Relaxed structures: SnGe15

One point defect at a time was put into SnGe15: Ge vacancy (site 4 of 11); Ge vacancy (site 7 of 11); Ge vacancy (site 8 of 11). The perfect cell has 32 atoms. Its lattice was held, and the atoms relaxed.

SnGe15 (Amm2), relaxed in r2SCAN (our DFT code):
{"group": "Amm2", "cell": {"a": 4.058, "b": 8.118, "c": 22.866}, "sites": [["Ge", "2a", 0, 0, 0.2523], ["Ge", "2a", 0, 0, 0.7477], ["Ge", "2a", 0, 0, 0.9995], ["Ge", "2b", 0.5, 0, 0.0618], ["Ge", "2b", 0.5, 0, 0.3139], ["Ge", "2b", 0.5, 0, 0.5701], ["Ge", "2b", 0.5, 0, 0.809], ["Ge", "4d", 0, 0.2386, 0.9342], ["Ge", "4d", 0, 0.2451, 0.1886], ["Ge", "4e", 0.5, 0.2442, 0.1271], ["Ge", "4e", 0.5, 0.2444, 0.8729], ["Sn", "2a", 0, 0, 0.5003]]}

SnGe15 (Amm2), relaxed in PBEsol (our DFT code):
{"group": "Amm2", "cell": {"a": 4.058, "b": 8.138, "c": 22.83}, "sites": [["Ge", "2a", 0, 0, 0.2523], ["Ge", "2a", 0, 0, 0.7475], ["Ge", "2a", 0, 0, 0.9995], ["Ge", "2b", 0.5, 0, 0.0618], ["Ge", "2b", 0.5, 0, 0.314], ["Ge", "2b", 0.5, 0, 0.5703], ["Ge", "2b", 0.5, 0, 0.809], ["Ge", "4d", 0, 0.2385, 0.9342], ["Ge", "4d", 0, 0.245, 0.1887], ["Ge", "4e", 0.5, 0.2439, 0.127], ["Ge", "4e", 0.5, 0.2444, 0.8728], ["Sn", "2a", 0, 0, 0.5001]]}

SnGe15 (Amm2), relaxed in LDA (CP2K):
{"group": "Amm2", "cell": {"a": 3.998, "b": 7.996, "c": 22.496}, "sites": [["Ge", "2a", 0, 0, 0.2522], ["Ge", "2a", 0, 0, 0.7477], ["Ge", "2a", 0, 0, 0.9995], ["Ge", "2b", 0.5, 0, 0.0618], ["Ge", "2b", 0.5, 0, 0.3139], ["Ge", "2b", 0.5, 0, 0.5697], ["Ge", "2b", 0.5, 0, 0.8091], ["Ge", "4d", 0, 0.239, 0.9344], ["Ge", "4d", 0, 0.2452, 0.1885], ["Ge", "4e", 0.5, 0.2443, 0.127], ["Ge", "4e", 0.5, 0.2446, 0.873], ["Sn", "2a", 0, 0, 0.5003]]}

A neutral Ge vacancy (site 4 of 11) in SnGe15 (Amm2), 32-atom cell, relaxed in r2SCAN (our DFT code):
{"group": "Imm2", "cell": {"a": 8.115, "b": 8.118, "c": 22.866}, "sites": [["Ge", "2a", 0, 0, 0.06], ["Ge", "2a", 0, 0, 0.312], ["Ge", "2a", 0, 0, 0.5634], ["Ge", "2a", 0, 0, 0.8203], ["Ge", "2b", 0, 0.5, 0.0637], ["Ge", "2b", 0, 0.5, 0.3176], ["Ge", "2b", 0, 0.5, 0.814], ["Ge", "4c", 0.2339, 0.5, 0.5066], ["Ge", "4c", 0.2486, 0.5, 0.7497], ["Ge", "4c", 0.2488, 0, 0.5015], ["Ge", "4d", 0, 0.2439, 0.1238], ["Ge", "4d", 0, 0.2462, 0.377], ["Ge", "4d", 0, 0.2514, 0.8794], ["Ge", "4d", 0, 0.2749, 0.6139], ["Ge", "8e", 0.2425, 0.2654, 0.6815], ["Ge", "8e", 0.2467, 0.2526, 0.4412], ["Sn", "4c", 0.2453, 0, 0.7475]]}

A neutral Ge vacancy (site 4 of 11) in SnGe15 (Amm2), 32-atom cell, relaxed in PBEsol (our DFT code):
{"group": "Imm2", "cell": {"a": 8.116, "b": 8.138, "c": 22.83}, "sites": [["Ge", "2a", 0, 0, 0.3153], ["Ge", "2a", 0, 0, 0.5637], ["Ge", "2a", 0, 0, 0.8169], ["Ge", "2b", 0, 0.5, 0.0664], ["Ge", "2b", 0, 0.5, 0.3213], ["Ge", "2b", 0, 0.5, 0.5573], ["Ge", "2b", 0, 0.5, 0.8119], ["Ge", "4c", 0.2193, 0, 0.0112], ["Ge", "4c", 0.2461, 0.5, 0.002], ["Ge", "4c", 0.2475, 0, 0.25], ["Ge", "4d", 0, 0.2106, 0.1085], ["Ge", "4d", 0, 0.2487, 0.381], ["Ge", "4d", 0, 0.2537, 0.8772], ["Ge", "4d", 0, 0.2584, 0.6237], ["Ge", "8e", 0.2385, 0.2321, 0.18], ["Ge", "8e", 0.2453, 0.2446, 0.9427], ["Sn", "4c", 0.2431, 0.5, 0.2452]]}

A neutral Ge vacancy (site 4 of 11) in SnGe15 (Amm2), 32-atom cell, relaxed in LDA (CP2K):
{"group": "Imm2", "cell": {"a": 7.995, "b": 7.996, "c": 22.496}, "sites": [["Ge", "2a", 0, 0, 0.0652], ["Ge", "2a", 0, 0, 0.3203], ["Ge", "2a", 0, 0, 0.5588], ["Ge", "2a", 0, 0, 0.8119], ["Ge", "2b", 0, 0.5, 0.3152], ["Ge", "2b", 0, 0.5, 0.5639], ["Ge", "2b", 0, 0.5, 0.8163], ["Ge", "4c", 0.2232, 0.5, 0.01], ["Ge", "4c", 0.247, 0, 0.0016], ["Ge", "4c", 0.2477, 0.5, 0.2499], ["Ge", "4d", 0, 0.2426, 0.6238], ["Ge", "4d", 0, 0.2468, 0.8768], ["Ge", "4d", 0, 0.2501, 0.3805], ["Ge", "4d", 0, 0.2862, 0.1102], ["Ge", "8e", 0.2399, 0.2666, 0.1807], ["Ge", "8e", 0.2452, 0.2547, 0.9422], ["Sn", "4c", 0.2435, 0, 0.2461]]}

A neutral Ge vacancy (site 7 of 11) in SnGe15 (Amm2), 32-atom cell, relaxed in r2SCAN (our DFT code):
{"group": "Imm2", "cell": {"a": 8.115, "b": 8.118, "c": 22.866}, "sites": [["Ge", "2a", 0, 0, 0.0569], ["Ge", "2a", 0, 0, 0.3081], ["Ge", "2a", 0, 0, 0.5611], ["Ge", "2a", 0, 0, 0.8164], ["Ge", "2b", 0, 0.5, 0.0583], ["Ge", "2b", 0, 0.5, 0.5623], ["Ge", "2b", 0, 0.5, 0.81], ["Ge", "4c", 0.2451, 0, 0.4968], ["Ge", "4c", 0.2461, 0.5, 0.4967], ["Ge", "4c", 0.2494, 0, 0.2463], ["Ge", "4d", 0, 0.2461, 0.6251], ["Ge", "4d", 0, 0.2469, 0.1205], ["Ge", "4d", 0, 0.2524, 0.8754], ["Ge", "4d", 0, 0.2609, 0.3646], ["Ge", "8e", 0.2422, 0.2507, 0.4334], ["Ge", "8e", 0.2443, 0.2498, 0.1855], ["Sn", "4c", 0.205, 0.5, 0.2619]]}

A neutral Ge vacancy (site 7 of 11) in SnGe15 (Amm2), 32-atom cell, relaxed in PBEsol (our DFT code):
{"group": "Imm2", "cell": {"a": 8.116, "b": 8.138, "c": 22.83}, "sites": [["Ge", "2a", 0, 0, 0.061], ["Ge", "2a", 0, 0, 0.3157], ["Ge", "2a", 0, 0, 0.5572], ["Ge", "2a", 0, 0, 0.8092], ["Ge", "2b", 0, 0.5, 0.063], ["Ge", "2b", 0, 0.5, 0.31], ["Ge", "2b", 0, 0.5, 0.5573], ["Ge", "4c", 0.2439, 0, 0.9959], ["Ge", "4c", 0.2458, 0.5, 0.9968], ["Ge", "4c", 0.2483, 0, 0.7464], ["Ge", "4d", 0, 0.2452, 0.1256], ["Ge", "4d", 0, 0.2481, 0.6205], ["Ge", "4d", 0, 0.2518, 0.3754], ["Ge", "4d", 0, 0.269, 0.8623], ["Ge", "8e", 0.2404, 0.2519, 0.9328], ["Ge", "8e", 0.2438, 0.2516, 0.6861], ["Sn", "4c", 0.2, 0.5, 0.764]]}

A neutral Ge vacancy (site 7 of 11) in SnGe15 (Amm2), 32-atom cell, relaxed in LDA (CP2K):
{"group": "Imm2", "cell": {"a": 7.995, "b": 7.996, "c": 22.496}, "sites": [["Ge", "2a", 0, 0, 0.0611], ["Ge", "2a", 0, 0, 0.316], ["Ge", "2a", 0, 0, 0.5572], ["Ge", "2a", 0, 0, 0.809], ["Ge", "2b", 0, 0.5, 0.0627], ["Ge", "2b", 0, 0.5, 0.3099], ["Ge", "2b", 0, 0.5, 0.5576], ["Ge", "4c", 0.2441, 0, 0.9962], ["Ge", "4c", 0.2461, 0.5, 0.9968], ["Ge", "4c", 0.2485, 0, 0.7465], ["Ge", "4d", 0, 0.2454, 0.1255], ["Ge", "4d", 0, 0.2477, 0.6206], ["Ge", "4d", 0, 0.252, 0.3754], ["Ge", "4d", 0, 0.2671, 0.863], ["Ge", "8e", 0.2412, 0.2516, 0.933], ["Ge", "8e", 0.244, 0.2508, 0.6859], ["Sn", "4c", 0.203, 0.5, 0.7629]]}

A neutral Ge vacancy (site 8 of 11) in SnGe15 (Amm2), 32-atom cell, relaxed in r2SCAN (our DFT code):
{"group": "Imm2", "cell": {"a": 8.115, "b": 8.118, "c": 22.866}, "sites": [["Ge", "2a", 0, 0, 0.0593], ["Ge", "2a", 0, 0, 0.3123], ["Ge", "2a", 0, 0, 0.5637], ["Ge", "2a", 0, 0, 0.8243], ["Ge", "2b", 0, 0.5, 0.0651], ["Ge", "2b", 0, 0.5, 0.3215], ["Ge", "2b", 0, 0.5, 0.5568], ["Ge", "4c", 0.233, 0.5, 0.7581], ["Ge", "4c", 0.2459, 0, 0.9957], ["Ge", "4c", 0.2488, 0.5, 0.0019], ["Ge", "4d", 0, 0.2426, 0.1246], ["Ge", "4d", 0, 0.2427, 0.3783], ["Ge", "4d", 0, 0.2571, 0.6228], ["Ge", "4d", 0, 0.281, 0.8672], ["Ge", "8e", 0.2415, 0.2572, 0.9363], ["Ge", "8e", 0.2473, 0.2703, 0.6865], ["Sn", "4c", 0.2457, 0, 0.7484]]}

A neutral Ge vacancy (site 8 of 11) in SnGe15 (Amm2), 32-atom cell, relaxed in PBEsol (our DFT code):
{"group": "Imm2", "cell": {"a": 8.116, "b": 8.138, "c": 22.83}, "sites": [["Ge", "2a", 0, 0, 0.0556], ["Ge", "2a", 0, 0, 0.5665], ["Ge", "2a", 0, 0, 0.8214], ["Ge", "2b", 0, 0.5, 0.0634], ["Ge", "2b", 0, 0.5, 0.326], ["Ge", "2b", 0, 0.5, 0.5594], ["Ge", "2b", 0, 0.5, 0.8107], ["Ge", "4c", 0.2194, 0, 0.2616], ["Ge", "4c", 0.2445, 0.5, 0.4947], ["Ge", "4c", 0.2474, 0, 0.5019], ["Ge", "4d", 0, 0.2105, 0.3644], ["Ge", "4d", 0, 0.2425, 0.1225], ["Ge", "4d", 0, 0.259, 0.6259], ["Ge", "4d", 0, 0.2591, 0.8779], ["Ge", "8e", 0.2395, 0.2418, 0.4354], ["Ge", "8e", 0.2455, 0.2264, 0.1875], ["Sn", "4c", 0.2435, 0.5, 0.2482]]}

A neutral Ge vacancy (site 8 of 11) in SnGe15 (Amm2), 32-atom cell, relaxed in LDA (CP2K):
{"group": "Imm2", "cell": {"a": 7.995, "b": 7.996, "c": 22.496}, "sites": [["Ge", "2a", 0, 0, 0.0635], ["Ge", "2a", 0, 0, 0.325], ["Ge", "2a", 0, 0, 0.5594], ["Ge", "2a", 0, 0, 0.8109], ["Ge", "2b", 0, 0.5, 0.0559], ["Ge", "2b", 0, 0.5, 0.5663], ["Ge", "2b", 0, 0.5, 0.8212], ["Ge", "4c", 0.2217, 0.5, 0.2612], ["Ge", "4c", 0.2446, 0, 0.4948], ["Ge", "4c", 0.2477, 0.5, 0.502], ["Ge", "4d", 0, 0.241, 0.6258], ["Ge", "4d", 0, 0.2413, 0.8779], ["Ge", "4d", 0, 0.2575, 0.1227], ["Ge", "4d", 0, 0.2884, 0.3646], ["Ge", "8e", 0.2401, 0.2582, 0.4355], ["Ge", "8e", 0.2457, 0.2725, 0.1875], ["Sn", "4c", 0.2446, 0, 0.2482]]}
